Relaxed structures: CdSe2

In CdSe2, every Cd atom was replaced by Zn or Hg. Each began in the structure of CdSe2, and the atoms and the lattice relaxed within its symmetry.

HgSe2 (Pa-3), unstable to distortion according to a learned potential, relaxed in PBEsol (VASP):
{"group": "Pa-3", "cell": {"a": 6.709}, "sites": [["Hg", "4a", 0, 0, 0], ["Se", "8c", 0.1018, 0.6018, 0.8982]]}

ZnSe2 (Pa-3), held on the lattice of CdSe2, relaxed in PBEsol (VASP):
{"group": "Pa-3", "cell": {"a": 6.613}, "sites": [["Se", "8c", 0.1053, 0.6053, 0.8947], ["Zn", "4a", 0, 0, 0]]}
